Monoclinic Ta5NbW6 from first principles

Ta5NbW6 was built from NbW (Amm2; itself made from Nb by substitution) by replacing 83.3% of the Nb by Ta in an ordered pattern.

Quantum ESPRESSO relaxed the cell in PBE, with GBRV 1.5 ultrasoft PBE pseudopotentials, cutoffs of 50 Ry for the orbitals and 400 Ry for the density, and Gaussian smearing of 0.1 eV. A copy was also relaxed with the machine-learned potential PET-OMat-S.

Computing times, on virtual CPUs of a shared server
Method | k-points | One run
PBE (Quantum ESPRESSO) | 6×6×5 | 3.2 min on 16 CPUs
PET-OMat-S | n/a | under 1 s on 1 CPU
One run is the wall time to compute the 12-atom cell from scratch, at fixed geometry with those k-points, plus any analysis of its bands, orbitals and charges, which differs between methods.

The density of states is a broadened average over interpolated bands, and can be 20% or more from the value at the Fermi level itself. The k-mesh alone can make changes of about 3% in the density of states, so its trend here is hardly resolved.

The crystal is monoclinic (Cm). Its primitive cell in POSCAR format:
Ta5NbW6
1.0
4.6129 3.2273 0.0028
-4.6129 3.2273 0.0028
0 -1.6077 6.8558
Ta Nb W
5 1 6
Direct
0.1672 0.1672 0.6684
0.6672 0.6672 0.6684
0.0004 0.5004 0.0046
0.5018 0.0018 0.0048
0.1648 0.6648 0.6587
0.6648 0.1648 0.6592
0.0021 0.001 0.0063
0.501 0.5021 0.0063
0.8324 0.8312 0.3273
0.3312 0.3324 0.3273
0.3342 0.8342 0.3343
0.833 0.333 0.3343

At 0 K, PET-OMat-S finds no imaginary vibration in a supercell of 48 atoms. Its PBE energy of mixing from NbW and TaW in the Amm2 structure is −5 meV/atom.

Formation energy (eV/atom): PBE gives −0.069, PET-OMat-S gives −0.064
Volume per atom (Å³): PBE gives 17.01, PET-OMat-S gives 17.10
Bulk modulus (GPa): PET-OMat-S gives 233
Density of states within 0.4 eV of E_F (states/eV per atom): PBE gives 0.70

It has no band gap in PBE, and the states at the Fermi level are mainly Ta d and W d.